Relaxed structures: LiLuNiGe

In LiLuNiGe, one Li atom in 8 was replaced by Na or Mg. All runs used one cell of 32 atoms, in which the atoms and the lattice relaxed.

LiLuNiGe (F-43m), relaxed in SOGGA (VASP):
{"group": "F-43m", "cell": {"a": 6.113}, "sites": [["Ge", "4c", 0.25, 0.25, 0.25], ["Li", "4a", 0, 0, 0], ["Lu", "4d", 0.25, 0.25, 0.75], ["Ni", "4b", 0, 0, 0.5]]}

Na substituting for Li in LiLuNiGe (F-43m), 1 in 8, relaxed in r2SCAN (VASP):
{"group": "F-43m", "cell": {"a": 12.393}, "sites": [["Ge", "16e", 0.1243, 0.1243, 0.3757], ["Ge", "16e", 0.128, 0.128, 0.872], ["Li", "4b", 0, 0, 0.5], ["Li", "24g", 0.0003, 0.25, 0.75], ["Lu", "16e", 0.1245, 0.1245, 0.6245], ["Lu", "16e", 0.127, 0.127, 0.127], ["Na", "4a", 0, 0, 0], ["Ni", "4c", 0.25, 0.25, 0.25], ["Ni", "4d", 0.25, 0.25, 0.75], ["Ni", "24f", 0, 0, 0.2507]]}

Na substituting for Li in LiLuNiGe (F-43m), 1 in 8, relaxed in PBEsol (VASP):
{"group": "F-43m", "cell": {"a": 12.321}, "sites": [["Ge", "16e", 0.1243, 0.1243, 0.3757], ["Ge", "16e", 0.128, 0.128, 0.872], ["Li", "4b", 0, 0, 0.5], ["Li", "24g", 0.001, 0.25, 0.75], ["Lu", "16e", 0.1244, 0.1244, 0.6244], ["Lu", "16e", 0.1271, 0.1271, 0.1271], ["Na", "4a", 0, 0, 0], ["Ni", "4c", 0.25, 0.25, 0.25], ["Ni", "4d", 0.25, 0.25, 0.75], ["Ni", "24f", 0, 0, 0.2508]]}

Na substituting for Li in LiLuNiGe (F-43m), 1 in 8, relaxed in SOGGA (VASP):
{"group": "F-43m", "cell": {"a": 12.29}, "sites": [["Ge", "16e", 0.1243, 0.1243, 0.3757], ["Ge", "16e", 0.128, 0.128, 0.872], ["Li", "4b", 0, 0, 0.5], ["Li", "24g", 0.0007, 0.25, 0.75], ["Lu", "16e", 0.1244, 0.1244, 0.6244], ["Lu", "16e", 0.1271, 0.1271, 0.1271], ["Na", "4a", 0, 0, 0], ["Ni", "4c", 0.25, 0.25, 0.25], ["Ni", "4d", 0.25, 0.25, 0.75], ["Ni", "24f", 0, 0, 0.2508]]}

Mg substituting for Li in LiLuNiGe (F-43m), 1 in 8, spin-polarized, relaxed in r2SCAN (VASP):
{"group": "F-43m", "cell": {"a": 12.396}, "sites": [["Ge", "16e", 0.1241, 0.1241, 0.3759], ["Ge", "16e", 0.1266, 0.1266, 0.8734], ["Li", "4b", 0, 0, 0.5], ["Li", "24g", 0.0011, 0.25, 0.75], ["Lu", "16e", 0.1244, 0.1244, 0.6244], ["Lu", "16e", 0.1287, 0.1287, 0.1287], ["Mg", "4a", 0, 0, 0], ["Ni", "4c", 0.25, 0.25, 0.25], ["Ni", "4d", 0.25, 0.25, 0.75], ["Ni", "24f", 0, 0, 0.2482]]}

Mg substituting for Li in LiLuNiGe (F-43m), 1 in 8, spin-polarized, relaxed in PBEsol (VASP):
{"group": "F-43m", "cell": {"a": 12.315}, "sites": [["Ge", "16e", 0.1242, 0.1242, 0.3758], ["Ge", "16e", 0.1268, 0.1268, 0.8732], ["Li", "4b", 0, 0, 0.5], ["Li", "24g", 0.0018, 0.25, 0.75], ["Lu", "16e", 0.1243, 0.1243, 0.6243], ["Lu", "16e", 0.1288, 0.1288, 0.1288], ["Mg", "4a", 0, 0, 0], ["Ni", "4c", 0.25, 0.25, 0.25], ["Ni", "4d", 0.25, 0.25, 0.75], ["Ni", "24f", 0, 0, 0.2484]]}

Mg substituting for Li in LiLuNiGe (F-43m), 1 in 8, spin-polarized, relaxed in SOGGA (VASP):
{"group": "F-43m", "cell": {"a": 12.295}, "sites": [["Ge", "16e", 0.1242, 0.1242, 0.3758], ["Ge", "16e", 0.1269, 0.1269, 0.8731], ["Li", "4b", 0, 0, 0.5], ["Li", "24g", 0.0018, 0.25, 0.75], ["Lu", "16e", 0.1243, 0.1243, 0.6243], ["Lu", "16e", 0.1288, 0.1288, 0.1288], ["Mg", "4a", 0, 0, 0], ["Ni", "4c", 0.25, 0.25, 0.25], ["Ni", "4d", 0.25, 0.25, 0.75], ["Ni", "24f", 0, 0, 0.2483]]}
